Crystal record: Mn5Ni6Al (Immm)

Mn5Ni6Al was modelled from Fe5Ni6Al (Immm) by replacing Fe by Mn.

How was it computed?
Our DFT code relaxed the cell in PBEsol, with our DFT code's soft PAW datasets, plane waves to 420 eV, Gaussian smearing of 0.1 eV. That geometry also served for the hybrid HSE03 (our DFT code). A copy was also relaxed with the machine-learned potential MACE-MPA-0.

Computing times, on virtual CPUs of a shared AMD EPYC server
Method | k-points | One run
PBEsol (our DFT code) | 9×9×9 | 2.8 min on 2 CPUs
r2SCAN (our DFT code) | 9×9×9 | 1.7 min on 2 CPUs
TM (VASP) | 9×9×9 | not given
HSE03 (our DFT code) | 9×9×9 | 2.1 min on 16 CPUs
MACE-MPA-0 | n/a | under 1 s on 1 CPU
PBEsol+DMFT (w2dynamics) | 8×8×8 | not given
One run is the wall time to compute the 12-atom cell from scratch, at fixed geometry with those k-points, plus any analysis of its bands, orbitals and charges, which differs between methods. DMFT's k-points and times are for primitive cells, which can have fewer atoms, and one run covers its bands and all the iterations of its loop.

The cell's proportions changed by 47% as it relaxed. The formation energy's elemental references include antiferromagnetic fcc Mn. HSE03 tends to make a metal's bands too wide and its moments too large, so a GGA is often nearer to measurement. HSE03 is the screened hybrid HSE with about the range that was first printed for it, which is shorter than HSE06's. The spins were started parallel, and another order may lie lower.

What does the calculation predict?
Formation energy (eV/atom): PBEsol gives −0.081, MACE-MPA-0 gives −0.177
Spin moment per atom (μB): PBEsol gives 1.75, HSE03 gives 2.17
Volume per atom (Å³): PBEsol gives 11.75, MACE-MPA-0 gives 12.50
Bulk modulus (GPa): MACE-MPA-0 gives 155

It has no band gap in PBEsol, and the states at the Fermi level are mainly Ni d and Mn d. It has none in HSE03 either. r2SCAN in our DFT code disagrees on the formation energy, giving −0.360 eV/atom. Dynamical mean-field theory (PBEsol+DMFT in w2dynamics; U = 6 eV and J = 0.76 eV on Mn d; U = 8.5 eV and J = 0.93 eV on Ni d) describes the paramagnet at 600 K. Such results depend on U and J. The paramagnet is a bad metal, in which d electrons of Mn scatter too strongly to form quasiparticles, so it has no mass enhancement. It has unscreened d moments of up to 3.5 μB.

What is known of its stability?
At 0 K, r2SCAN in our DFT code finds almost no stiffness against one strain.

Where are the atoms?
The crystal is orthorhombic (Immm). Its primitive cell in fractional coordinates:
a, b, c = 4.098, 7.065, 7.065 Å; α, β, γ = 58.73°, 73.14°, 106.86°
Al 0.5 0.5 0.5
Mn 0 0 0
Mn 0 0.3343 0.3343
Mn 0 0.6657 0.6657
Mn 0.5 0.1667 0.1667
Mn 0.5 0.8333 0.8333
Ni 0.2533 0.7533 0.2467
Ni 0.7467 0.2467 0.7533
Ni 0.2486 0.4161 0.919
Ni 0.7514 0.5839 0.081
Ni 0.7514 0.919 0.4161
Ni 0.2486 0.081 0.5839